Relaxed structures: Mg3Cd3S4Te2

One point defect at a time was put into Mg3Cd3S4Te2: Cd-on-Mg antisite (site 1 of 3); Te vacancy (site 1 of 2). The perfect cell has 48 atoms. Its lattice was held, and the atoms relaxed.

Mg3Cd3S4Te2 (Pm), relaxed in HSE06 (our DFT code):
{"group": "Pm", "cell": {"a": 7.325, "b": 4.259, "c": 10.425, "beta": 90.72}, "sites": [["Cd", "1a", 0.6476, 0, 0.3092], ["Cd", "1b", 0.1939, 0.5, 0.3575], ["Cd", "1b", 0.8492, 0.5, 0.6786], ["Mg", "1a", 0.002, 0, 0.9805], ["Mg", "1a", 0.3111, 0, 0.6841], ["Mg", "1b", 0.4944, 0.5, 0.991], ["S", "1a", 0.3321, 0, 0.9183], ["S", "1b", 0.1801, 0.5, 0.6038], ["S", "1b", 0.4931, 0.5, 0.2288], ["S", "1b", 0.8321, 0.5, 0.9246], ["Te", "1a", 0.012, 0, 0.2449], ["Te", "1a", 0.6523, 0, 0.5788]]}

Mg3Cd3S4Te2 (Pm), relaxed in PBEsol (our DFT code):
{"group": "Pm", "cell": {"a": 7.264, "b": 4.241, "c": 10.338, "beta": 90.85}, "sites": [["Cd", "1a", 0.6475, 0, 0.309], ["Cd", "1b", 0.1937, 0.5, 0.358], ["Cd", "1b", 0.8492, 0.5, 0.6782], ["Mg", "1a", 0.0016, 0, 0.9793], ["Mg", "1a", 0.3104, 0, 0.6836], ["Mg", "1b", 0.4946, 0.5, 0.9911], ["S", "1a", 0.333, 0, 0.9192], ["S", "1b", 0.1794, 0.5, 0.6032], ["S", "1b", 0.4929, 0.5, 0.2306], ["S", "1b", 0.8318, 0.5, 0.9242], ["Te", "1a", 0.0125, 0, 0.2454], ["Te", "1a", 0.6534, 0, 0.5783]]}

Mg3Cd3S4Te2 (Pm), relaxed in LDA (SIESTA):
{"group": "Pm", "cell": {"a": 7.184, "b": 4.214, "c": 10.228, "beta": 90.92}, "sites": [["Cd", "1a", 0.6486, 0, 0.3077], ["Cd", "1b", 0.1964, 0.5, 0.3589], ["Cd", "1b", 0.8477, 0.5, 0.6777], ["Mg", "1a", 0, 0, 0.9801], ["Mg", "1a", 0.3105, 0, 0.6825], ["Mg", "1b", 0.4931, 0.5, 0.9916], ["S", "1a", 0.3325, 0, 0.9194], ["S", "1b", 0.1775, 0.5, 0.6031], ["S", "1b", 0.4947, 0.5, 0.2322], ["S", "1b", 0.8304, 0.5, 0.9233], ["Te", "1a", 0.0152, 0, 0.2466], ["Te", "1a", 0.6534, 0, 0.5769]]}

A neutral Cd-on-Mg antisite (site 1 of 3) in Mg3Cd3S4Te2 (Pm), 48-atom cell, relaxed in HSE06 (our DFT code):
48
Lattice="-7.3247 8.5179 -0.0462 -7.3247 -8.5179 -0.0462 -7.2593 0 10.3784" pbc="T T T"
Mg -11.004 -2.136 0.026
Cd -14.621 0 0.047
Mg -11.004 2.136 0.026
Mg -3.715 -2.136 0.077
Mg -3.715 2.136 0.077
Mg -7.305 -4.249 0.162
Mg -7.303 0 0.16
Mg -7.305 4.249 0.162
S -8.537 -2.126 0.738
S -8.537 2.126 0.738
S -8.584 -6.333 0.754
S -4.886 -4.267 0.821
S -12.132 0 0.788
S -4.886 0 0.823
S -4.886 4.267 0.821
S -8.584 6.333 0.754
Mg -12.351 -4.251 3.214
Mg -12.358 0 3.215
Mg -12.351 4.251 3.214
Cd -8.418 -6.381 3.31
Cd -8.408 -2.13 3.303
Mg -5.026 0 3.263
Cd -8.408 2.13 3.303
Cd -8.418 6.381 3.31
S -13.312 -2.128 4.047
S -13.312 2.128 4.047
S -5.976 -2.135 4.085
S -5.976 2.135 4.085
Te -9.852 -4.25 4.34
Te -17.172 0 4.285
Te -9.85 0 4.322
Te -9.852 4.25 4.34
Cd -13.165 -6.367 6.604
Cd -13.195 -2.131 6.613
Cd -13.195 2.131 6.613
Cd -13.165 6.367 6.604
Cd -9.859 -4.25 7.146
Cd -17.184 0 7.093
Cd -9.896 0 7.129
Cd -9.859 4.25 7.146
Te -7.2 0 7.738
Te -14.511 -4.262 7.785
Te -14.513 0 7.782
Te -14.511 4.262 7.785
S -18.305 -2.132 7.926
S -18.305 2.132 7.926
S -10.997 -2.129 7.977
S -10.997 2.129 7.977

A neutral Cd-on-Mg antisite (site 1 of 3) in Mg3Cd3S4Te2 (Pm), 48-atom cell, relaxed in PBEsol (our DFT code):
48
Lattice="-7.2642 8.4825 -0.0541 -7.2642 -8.4825 -0.0541 -7.1875 0 10.2837" pbc="T T T"
Mg -10.915 -2.129 0.012
Cd -14.498 0 0.031
Mg -10.915 2.129 0.012
Mg -3.677 -2.121 0.071
Mg -3.677 2.121 0.071
Mg -7.243 -4.237 0.166
Mg -7.246 0 0.163
Mg -7.243 4.237 0.166
S -8.502 -6.325 0.741
S -8.468 -2.12 0.726
S -8.468 2.12 0.726
S -8.502 6.325 0.741
S -4.834 -4.246 0.801
S -12.037 0 0.754
S -4.838 0 0.804
S -4.834 4.246 0.801
Mg -12.249 -4.235 3.179
Mg -12.267 0 3.175
Mg -4.987 0 3.236
Mg -12.249 4.235 3.179
Cd -8.344 -6.359 3.277
Cd -8.336 -2.122 3.27
Cd -8.336 2.122 3.27
Cd -8.344 6.359 3.277
S -13.202 -2.12 4.006
S -13.202 2.12 4.006
S -5.929 -2.126 4.052
S -5.929 2.126 4.052
Te -17.019 0 4.238
Te -9.756 -4.235 4.297
Te -9.762 0 4.275
Te -9.756 4.235 4.297
Cd -13.052 -6.342 6.531
Cd -13.08 -2.123 6.54
Cd -13.08 2.123 6.54
Cd -13.052 6.342 6.531
Cd -17.035 0 7.018
Cd -9.771 -4.234 7.077
Cd -9.812 0 7.054
Cd -9.771 4.234 7.077
Te -14.38 -4.245 7.7
Te -14.38 0 7.697
Te -7.134 0 7.662
Te -14.38 4.245 7.7
S -18.148 -2.123 7.821
S -18.148 2.123 7.821
S -10.899 -2.121 7.879
S -10.899 2.121 7.879

A neutral Cd-on-Mg antisite (site 1 of 3) in Mg3Cd3S4Te2 (Pm), 48-atom cell, relaxed in r2SCAN (our DFT code):
48
Lattice="-7.31 8.5195 -0.0588 -7.31 -8.5195 -0.0588 -7.2268 0 10.3662" pbc="T T T"
Mg -10.982 -2.137 0.011
Cd -14.593 0 0.025
Mg -10.982 2.137 0.011
Mg -7.289 -4.249 0.148
Mg -3.708 -2.136 0.074
Mg -7.29 0 0.146
Mg -3.708 2.136 0.074
Mg -7.289 4.249 0.148
S -8.569 -6.333 0.737
S -8.52 -2.126 0.722
S -8.52 2.126 0.722
S -8.569 6.333 0.737
S -4.875 -4.268 0.813
S -12.104 0 0.767
S -4.876 0 0.815
S -4.875 4.268 0.813
Mg -12.326 -4.253 3.191
Mg -12.333 0 3.192
Mg -12.326 4.253 3.191
Cd -8.403 -6.384 3.295
Cd -8.394 -2.13 3.29
Mg -5.017 0 3.252
Cd -8.394 2.13 3.29
Cd -8.403 6.384 3.295
S -13.282 -2.128 4.014
S -13.282 2.128 4.014
S -5.961 -2.135 4.067
S -5.961 2.135 4.067
Te -9.833 -4.252 4.332
Te -17.139 0 4.263
Te -9.832 0 4.316
Te -9.833 4.252 4.332
Cd -13.113 -6.368 6.57
Cd -13.143 -2.131 6.576
Cd -13.143 2.131 6.576
Cd -13.113 6.368 6.57
Cd -9.823 -4.251 7.138
Cd -17.133 0 7.072
Cd -9.859 0 7.124
Cd -9.823 4.251 7.138
Te -7.161 0 7.725
Te -14.458 -4.262 7.756
Te -14.459 0 7.753
Te -14.458 4.262 7.756
S -18.252 -2.132 7.902
S -18.252 2.132 7.902
S -10.96 -2.13 7.965
S -10.96 2.13 7.965

A neutral Cd-on-Mg antisite (site 1 of 3) in Mg3Cd3S4Te2 (Pm), 48-atom cell, relaxed in LDA (SIESTA):
48
Lattice="-7.1838 8.4272 -0.0576 -7.1838 -8.4272 -0.0576 -7.1022 0 10.1697" pbc="T T T"
Mg -10.812 -2.112 0
Cd -14.35 0 0.031
Mg -10.812 2.112 0
Mg -3.637 -2.103 0.062
Mg -3.637 2.103 0.062
Mg -7.172 -4.216 0.151
Mg -7.178 0 0.151
Mg -7.172 4.216 0.151
S -8.405 -6.3 0.738
S -8.386 -2.11 0.718
S -11.922 0 0.735
S -8.386 2.11 0.718
S -8.405 6.3 0.738
S -4.781 -4.215 0.785
S -4.786 0 0.789
S -4.781 4.215 0.785
Mg -12.111 -4.208 3.147
Mg -12.137 0 3.143
Mg -12.111 4.208 3.147
Cd -8.261 -6.319 3.243
Cd -8.256 -2.108 3.232
Mg -4.928 0 3.209
Cd -8.256 2.108 3.232
Cd -8.261 6.319 3.243
S -13.068 -2.108 3.959
S -5.877 -2.111 4.003
S -13.068 2.108 3.959
S -5.877 2.111 4.003
Te -16.829 0 4.201
Te -9.656 0 4.232
Te -9.646 -4.209 4.261
Te -9.646 4.209 4.261
Cd -12.888 -6.306 6.44
Cd -12.888 6.306 6.44
Cd -12.912 -2.11 6.456
Cd -12.912 2.11 6.456
Cd -9.651 -4.207 7.012
Cd -16.835 0 6.952
Cd -9.68 0 6.982
Cd -9.651 4.207 7.012
Te -14.197 -4.22 7.597
Te -14.197 0 7.596
Te -7.028 0 7.578
Te -14.197 4.22 7.597
S -17.932 -2.109 7.711
S -17.932 2.109 7.711
S -10.758 -2.105 7.772
S -10.758 2.105 7.772

A neutral Te vacancy (site 1 of 2) in Mg3Cd3S4Te2 (Pm), 48-atom cell, relaxed in HSE06 (our DFT code):
47
Lattice="-7.3247 8.5179 -0.0462 -7.3247 -8.5179 -0.0462 -7.2593 0 10.3784" pbc="T T T"
Mg -10.991 -2.156 -0.017
Mg -10.991 2.156 -0.017
Mg -3.714 -2.144 0.094
Mg -14.639 0 0.105
Mg -3.714 2.144 0.094
Mg -7.339 -4.205 0.212
Mg -7.351 0 0.188
Mg -7.339 4.205 0.212
S -8.547 -6.382 0.744
S -8.547 6.382 0.744
S -4.892 -4.26 0.824
S -8.589 -2.105 0.759
S -12.188 0 0.753
S -4.885 0 0.811
S -8.589 2.105 0.759
S -4.892 4.26 0.824
Mg -12.297 -4.29 3.234
Mg -12.419 0 3.151
Mg -12.297 4.29 3.234
Cd -8.404 -6.261 3.327
Mg -5.011 0 3.275
Cd -8.404 6.261 3.327
Cd -8.59 -1.407 3.396
Cd -8.59 1.407 3.396
S -13.236 -2.109 4.062
S -6.002 -2.12 4.067
S -13.236 2.109 4.062
S -6.002 2.12 4.067
Te -9.723 -3.951 4.232
Te -17.09 0 4.226
Te -9.723 3.951 4.232
Cd -13.176 -6.346 6.543
Cd -13.176 6.346 6.543
Cd -13.231 -2.134 6.64
Cd -13.231 2.134 6.64
Cd -9.83 -4.275 7.021
Cd -17.191 0 7.04
Cd -9.83 4.275 7.021
Cd -9.85 0 7.508
Te -14.518 -4.276 7.81
Te -14.529 0 7.796
Te -7.152 0 7.777
Te -14.518 4.276 7.81
S -18.308 -2.144 7.864
S -18.308 2.144 7.864
S -10.991 -2.155 7.957
S -10.991 2.155 7.957

A neutral Te vacancy (site 1 of 2) in Mg3Cd3S4Te2 (Pm), 48-atom cell, relaxed in PBEsol (our DFT code):
47
Lattice="-7.2642 8.4825 -0.0541 -7.2642 -8.4825 -0.0541 -7.1875 0 10.2837" pbc="T T T"
Mg -10.908 -2.144 -0.039
Mg -10.908 2.144 -0.039
Mg -3.671 -2.131 0.08
Mg -14.5 0 0.132
Mg -3.671 2.131 0.08
Mg -7.279 -4.182 0.224
Mg -7.286 0 0.18
Mg -7.279 4.182 0.224
S -8.467 -6.353 0.737
S -12.055 0 0.736
S -8.467 6.353 0.737
S -4.843 -4.236 0.809
S -8.526 -2.085 0.775
S -4.837 0 0.788
S -8.526 2.085 0.775
S -4.843 4.236 0.809
Mg -12.215 -4.295 3.209
Mg -12.067 0 3.162
Mg -4.987 0 3.246
Mg -12.215 4.295 3.209
Cd -8.285 -6.259 3.299
Cd -8.285 6.259 3.299
Cd -8.599 -1.401 3.369
Cd -8.599 1.401 3.369
S -13.084 -2.085 4.008
S -6.038 -2.091 4.021
S -13.084 2.085 4.008
S -6.038 2.091 4.021
Te -9.629 -3.963 4.177
Te -16.945 0 4.168
Te -9.629 3.963 4.177
Cd -13.085 -6.32 6.467
Cd -13.113 -2.124 6.55
Cd -13.113 2.124 6.55
Cd -13.085 6.32 6.467
Cd -9.747 -4.26 6.943
Cd -9.747 4.26 6.943
Cd -17.051 0 6.956
Cd -9.756 0 7.413
Te -14.392 -4.248 7.728
S -18.162 -2.136 7.749
Te -14.404 0 7.701
Te -7.075 0 7.72
S -18.162 2.136 7.749
Te -14.392 4.248 7.728
S -10.892 -2.148 7.85
S -10.892 2.148 7.85

A neutral Te vacancy (site 1 of 2) in Mg3Cd3S4Te2 (Pm), 48-atom cell, relaxed in r2SCAN (our DFT code):
47
Lattice="-7.31 8.5195 -0.0588 -7.31 -8.5195 -0.0588 -7.2268 0 10.3662" pbc="T T T"
Mg -10.968 -2.155 -0.031
Mg -10.968 2.155 -0.031
Mg -3.699 -2.142 0.083
Mg -14.602 0 0.085
Mg -3.699 2.142 0.083
Mg -7.323 -4.202 0.207
Mg -7.331 0 0.171
Mg -7.323 4.202 0.207
S -8.524 -6.383 0.73
S -12.152 0 0.733
S -8.524 6.383 0.73
S -4.878 -4.257 0.816
S -8.571 -2.098 0.762
S -4.87 0 0.799
S -8.571 2.098 0.762
S -4.878 4.257 0.816
Mg -12.31 0 3.142
Mg -12.279 -4.3 3.212
Mg -12.279 4.3 3.212
Cd -8.368 -6.273 3.316
Mg -5.002 0 3.261
Cd -8.368 6.273 3.316
Cd -8.613 -1.398 3.402
Cd -8.613 1.398 3.402
S -13.186 -2.104 4.03
S -6.016 -2.112 4.044
S -13.186 2.104 4.03
S -6.016 2.112 4.044
Te -9.702 -3.966 4.217
Te -17.058 0 4.204
Te -9.702 3.966 4.217
Cd -13.136 -6.346 6.506
Cd -13.136 6.346 6.506
Cd -13.186 -2.138 6.604
Cd -13.186 2.138 6.604
Cd -9.8 -4.281 7.006
Cd -17.148 0 7.02
Cd -9.8 4.281 7.006
Cd -9.816 0 7.464
Te -14.473 -4.275 7.787
S -18.264 -2.145 7.84
Te -14.482 0 7.764
Te -7.119 0 7.76
S -18.264 2.145 7.84
Te -14.473 4.275 7.787
S -10.954 -2.156 7.936
S -10.954 2.156 7.936

A neutral Te vacancy (site 1 of 2) in Mg3Cd3S4Te2 (Pm), 48-atom cell, relaxed in LDA (SIESTA):
47
Lattice="-7.1838 8.4272 -0.0576 -7.1838 -8.4272 -0.0576 -7.1022 0 10.1697" pbc="T T T"
Mg -10.809 -2.124 -0.053
Mg -10.809 2.124 -0.053
Mg -3.628 -2.107 0.048
Mg -3.628 2.107 0.048
Mg -14.324 0 0.149
Mg -7.208 -4.138 0.239
Mg -7.213 0 0.154
Mg -7.208 4.138 0.239
S -8.371 -6.309 0.731
S -8.371 6.309 0.731
S -4.786 -4.197 0.803
S -8.454 -2.049 0.816
S -11.9 0 0.752
S -4.786 0 0.775
S -8.454 2.049 0.816
S -4.786 4.197 0.803
Mg -12.098 -4.284 3.194
Mg -11.64 0 3.192
Mg -4.94 0 3.228
Mg -12.098 4.284 3.194
Cd -8.146 -6.241 3.261
Cd -8.146 6.241 3.261
Cd -8.576 -1.382 3.364
Cd -8.576 1.382 3.364
S -12.898 -2.043 3.945
S -12.898 2.043 3.945
S -6.064 -2.057 3.978
S -6.064 2.057 3.978
Te -9.517 -3.965 4.123
Te -16.754 0 4.116
Te -9.517 3.965 4.123
Cd -12.954 -6.28 6.394
Cd -12.956 -2.112 6.446
Cd -12.956 2.112 6.446
Cd -12.954 6.28 6.394
Cd -9.633 -4.241 6.861
Cd -16.871 0 6.876
Cd -9.633 4.241 6.861
Cd -9.647 0 7.207
Te -14.223 -4.204 7.644
Te -14.237 0 7.589
Te -6.994 0 7.637
Te -14.223 4.204 7.644
S -10.781 -6.304 7.689
S -10.753 -2.129 7.705
S -10.753 2.129 7.705
S -10.781 6.304 7.689
